Relaxed structures: HfNi4P2

One point defect at a time was put into HfNi4P2: P vacancy; P-on-Ni antisite. The perfect cell has 28 atoms. Its lattice was held, and the atoms relaxed.

HfNi4P2 (P42/mnm), relaxed in r2SCAN:
{"group": "P4_2/mnm", "cell": {"a": 6.871, "c": 3.532}, "sites": [["Hf", "2a", 0, 0, 0], ["Ni", "8i", 0.0835, 0.333, 0.5], ["P", "4f", 0.2194, 0.7806, 0.5]]}

HfNi4P2 (P42/mnm), relaxed in PBEsol:
{"group": "P4_2/mnm", "cell": {"a": 6.835, "c": 3.531}, "sites": [["Hf", "2a", 0, 0, 0], ["Ni", "8i", 0.0845, 0.334, 0.5], ["P", "4f", 0.2193, 0.7807, 0.5]]}

HfNi4P2 (P42/mnm), relaxed in r2SCAN+rVV10:
{"group": "P4_2/mnm", "cell": {"a": 6.849, "c": 3.526}, "sites": [["Hf", "2a", 0, 0, 0], ["Ni", "8i", 0.0839, 0.3336, 0.5], ["P", "4f", 0.2192, 0.7808, 0.5]]}

A neutral P vacancy in HfNi4P2 (P42/mnm), 28-atom cell, relaxed in r2SCAN:
{"group": "Imm2", "cell": {"a": 7.065, "b": 9.717, "c": 9.717}, "sites": [["Hf", "2a", 0, 0, 0.0226], ["Hf", "2b", 0, 0.5, 0.4975], ["Hf", "4c", 0.2485, 0, 0.4936], ["Ni", "4d", 0, 0.1936, 0.3698], ["Ni", "4d", 0, 0.2016, 0.6213], ["Ni", "4d", 0, 0.2869, 0.1264], ["Ni", "4d", 0, 0.2903, 0.8757], ["Ni", "8e", 0.2491, 0.3749, 0.2935], ["Ni", "8e", 0.2493, 0.3756, 0.7081], ["P", "2a", 0, 0, 0.7262], ["P", "2b", 0, 0.5, 0.2169], ["P", "2b", 0, 0.5, 0.7781], ["P", "8e", 0.2469, 0.2792, 0.4994]]}

A neutral P vacancy in HfNi4P2 (P42/mnm), 28-atom cell, relaxed in PBEsol:
{"group": "Imm2", "cell": {"a": 7.061, "b": 9.666, "c": 9.666}, "sites": [["Hf", "2a", 0, 0, 0.0191], ["Hf", "2b", 0, 0.5, 0.4977], ["Hf", "4c", 0.2489, 0, 0.4945], ["Ni", "4d", 0, 0.196, 0.3704], ["Ni", "4d", 0, 0.2038, 0.622], ["Ni", "4d", 0, 0.2864, 0.1262], ["Ni", "4d", 0, 0.2892, 0.8754], ["Ni", "8e", 0.2488, 0.3749, 0.2923], ["Ni", "8e", 0.2497, 0.1244, 0.2095], ["P", "2a", 0, 0, 0.7253], ["P", "2b", 0, 0.5, 0.2166], ["P", "2b", 0, 0.5, 0.7784], ["P", "8e", 0.2472, 0.2795, 0.4996]]}

A neutral P vacancy in HfNi4P2 (P42/mnm), 28-atom cell, relaxed in r2SCAN+rVV10:
{"group": "Imm2", "cell": {"a": 7.052, "b": 9.686, "c": 9.686}, "sites": [["Hf", "2a", 0, 0, 0.9779], ["Hf", "2b", 0, 0.5, 0.5024], ["Hf", "4c", 0.2483, 0, 0.5065], ["Ni", "4d", 0, 0.1935, 0.6301], ["Ni", "4d", 0, 0.2024, 0.3784], ["Ni", "4d", 0, 0.2867, 0.8737], ["Ni", "4d", 0, 0.2898, 0.1245], ["Ni", "8e", 0.2489, 0.3748, 0.707], ["Ni", "8e", 0.25, 0.3757, 0.2911], ["P", "2a", 0, 0, 0.274], ["P", "2b", 0, 0.5, 0.2218], ["P", "2b", 0, 0.5, 0.7834], ["P", "8e", 0.2469, 0.2795, 0.5006]]}

A neutral P-on-Ni antisite in HfNi4P2 (P42/mnm), 28-atom cell, relaxed in r2SCAN:
28
Lattice="0 0 7.065 6.8711 0 3.5325 0 6.8711 3.5325" pbc="T T T"
Ni 0.625 2.333 1.691
Ni 2.329 0.585 1.854
Hf 6.823 0.013 3.532
Ni 4.037 1.174 3.532
P 1.913 1.965 3.532
Ni 1.205 4.034 3.532
Ni 2.329 0.585 5.211
P 1.498 5.477 5.194
P 5.388 1.518 5.293
Hf 3.435 3.42 5.28
Ni 0.625 2.333 5.374
Hf 6.861 0.06 7.065
Ni 4.089 1.144 7.065
P 2.02 1.718 7.065
Ni 5.778 2.886 7.065
P 0.925 3.816 7.065
P 4.899 4.91 7.065
Ni 2.622 5.386 7.065
P 5.388 1.518 8.837
Ni 4.573 6.284 8.775
Hf 3.435 3.42 8.85
Ni 6.357 4.618 8.891
P 1.498 5.477 8.936
Ni 5.699 2.922 10.597
P 4.903 5.021 10.597
Ni 2.878 5.804 10.597
Ni 6.357 4.618 12.304
Ni 4.573 6.284 12.42

A neutral P-on-Ni antisite in HfNi4P2 (P42/mnm), 28-atom cell, relaxed in PBEsol:
28
Lattice="0 0 7.0613 6.835 0 3.5307 0 6.835 3.5307" pbc="T T T"
Ni 0.622 2.326 1.69
Ni 2.315 0.586 1.848
Hf 6.792 0.014 3.531
Ni 4.016 1.147 3.531
P 1.907 1.954 3.531
Ni 1.189 4.015 3.531
Ni 2.315 0.586 5.213
P 1.495 5.436 5.196
P 5.358 1.508 5.289
Hf 3.417 3.404 5.282
Ni 0.622 2.326 5.371
Hf 6.831 0.046 7.061
Ni 4.072 1.13 7.061
P 2.009 1.723 7.061
Ni 5.754 2.856 7.061
P 0.908 3.834 7.061
P 4.878 4.883 7.061
Ni 2.639 5.406 7.061
P 5.358 1.508 8.833
Hf 3.417 3.404 8.841
Ni 4.543 6.246 8.775
Ni 6.31 4.586 8.869
P 1.495 5.436 8.927
Ni 5.666 2.896 10.592
P 4.883 4.991 10.592
Ni 2.86 5.776 10.592
Ni 6.31 4.586 12.315
Ni 4.543 6.246 12.409

A neutral P-on-Ni antisite in HfNi4P2 (P42/mnm), 28-atom cell, relaxed in r2SCAN+rVV10:
28
Lattice="0 0 7.0517 6.8488 0 3.5258 0 6.8488 3.5258" pbc="T T T"
Ni 0.624 2.328 1.688
Ni 2.324 0.585 1.848
Hf 6.801 0.014 3.526
Ni 4.024 1.164 3.526
P 1.907 1.959 3.526
Ni 1.196 4.022 3.526
Ni 2.324 0.585 5.203
P 1.493 5.458 5.186
P 5.371 1.512 5.283
Hf 3.424 3.41 5.271
Ni 0.624 2.328 5.364
Hf 6.842 0.055 7.052
Ni 4.078 1.136 7.052
P 2.015 1.718 7.052
Ni 5.763 2.873 7.052
P 0.923 3.814 7.052
P 4.885 4.893 7.052
Ni 2.621 5.382 7.052
P 5.371 1.512 8.821
Hf 3.424 3.41 8.832
Ni 4.555 6.262 8.76
Ni 6.331 4.599 8.871
P 1.493 5.458 8.918
Ni 5.682 2.908 10.578
P 4.886 5.002 10.578
Ni 2.866 5.787 10.578
Ni 6.331 4.599 12.284
Ni 4.555 6.262 12.395
